Relaxed structures: CaIn2Bi

One point defect at a time was put into CaIn2Bi: Ca vacancy; In-on-Ca antisite; In-on-Bi antisite. The perfect cell has 32 atoms. Its lattice was held, and the atoms relaxed.

CaIn2Bi (P4/mmm), relaxed in r2SCAN:
{"group": "P4/mmm", "cell": {"a": 4.666, "c": 5.136}, "sites": [["Bi", "1c", 0.5, 0.5, 0], ["Ca", "1a", 0, 0, 0], ["In", "2e", 0, 0.5, 0.5]]}

CaIn2Bi (P4/mmm), relaxed in PBEsol:
{"group": "P4/mmm", "cell": {"a": 4.634, "c": 5.012}, "sites": [["Bi", "1c", 0.5, 0.5, 0], ["Ca", "1a", 0, 0, 0], ["In", "2e", 0, 0.5, 0.5]]}

A neutral Ca vacancy in CaIn2Bi (P4/mmm), 32-atom cell, relaxed in r2SCAN:
{"group": "I4/mmm", "cell": {"a": 13.198, "c": 10.273}, "sites": [["Bi", "8i", 0, 0.2437, 0], ["Bi", "8j", 0, 0.2517, 0.5], ["Ca", "2b", 0, 0, 0.5], ["Ca", "4c", 0, 0.5, 0], ["Ca", "8h", 0.2468, 0.2468, 0.5], ["In", "16k", 0.1253, 0.3747, 0.25], ["In", "16m", 0.1209, 0.1209, 0.2376]]}

A neutral Ca vacancy in CaIn2Bi (P4/mmm), 32-atom cell, relaxed in PBEsol:
{"group": "I4/mmm", "cell": {"a": 13.106, "c": 10.024}, "sites": [["Bi", "8i", 0, 0.2433, 0], ["Bi", "8j", 0, 0.2512, 0.5], ["Ca", "2b", 0, 0, 0.5], ["Ca", "4c", 0, 0.5, 0], ["Ca", "8h", 0.2476, 0.2476, 0.5], ["In", "16k", 0.1251, 0.3749, 0.25], ["In", "16m", 0.1215, 0.1215, 0.2407]]}

A neutral In-on-Ca antisite in CaIn2Bi (P4/mmm), 32-atom cell, relaxed in r2SCAN:
{"group": "I4/mmm", "cell": {"a": 13.198, "c": 10.273}, "sites": [["Bi", "8i", 0, 0.2495, 0], ["Bi", "8j", 0, 0.251, 0.5], ["Ca", "2b", 0, 0, 0.5], ["Ca", "4c", 0, 0.5, 0], ["Ca", "8h", 0.2492, 0.2492, 0.5], ["In", "2a", 0, 0, 0], ["In", "16k", 0.1245, 0.3755, 0.25], ["In", "16m", 0.124, 0.124, 0.2461]]}

A neutral In-on-Ca antisite in CaIn2Bi (P4/mmm), 32-atom cell, relaxed in PBEsol:
{"group": "I4/mmm", "cell": {"a": 13.106, "c": 10.024}, "sites": [["Bi", "8i", 0, 0.2494, 0], ["Bi", "8j", 0, 0.2507, 0.5], ["Ca", "2b", 0, 0, 0.5], ["Ca", "4c", 0, 0.5, 0], ["Ca", "8h", 0.2494, 0.2494, 0.5], ["In", "2a", 0, 0, 0], ["In", "16k", 0.1245, 0.3755, 0.25], ["In", "16m", 0.1243, 0.1243, 0.2467]]}

A neutral In-on-Bi antisite in CaIn2Bi (P4/mmm), 32-atom cell, relaxed in r2SCAN:
{"group": "I4/mmm", "cell": {"a": 13.198, "c": 10.273}, "sites": [["Bi", "2b", 0, 0, 0.5], ["Bi", "4c", 0, 0.5, 0], ["Bi", "8h", 0.2499, 0.2499, 0], ["Ca", "8i", 0, 0.2541, 0], ["Ca", "8j", 0, 0.248, 0.5], ["In", "2a", 0, 0, 0], ["In", "16k", 0.1255, 0.3745, 0.25], ["In", "16m", 0.123, 0.123, 0.2411]]}

A neutral In-on-Bi antisite in CaIn2Bi (P4/mmm), 32-atom cell, relaxed in PBEsol:
{"group": "I4/mmm", "cell": {"a": 13.106, "c": 10.024}, "sites": [["Bi", "2b", 0, 0, 0.5], ["Bi", "4c", 0, 0.5, 0], ["Bi", "8h", 0.2492, 0.2492, 0.5], ["Ca", "8i", 0, 0.253, 0], ["Ca", "8j", 0, 0.249, 0.5], ["In", "2a", 0, 0, 0], ["In", "16k", 0.125, 0.375, 0.25], ["In", "16m", 0.1235, 0.1235, 0.2436]]}
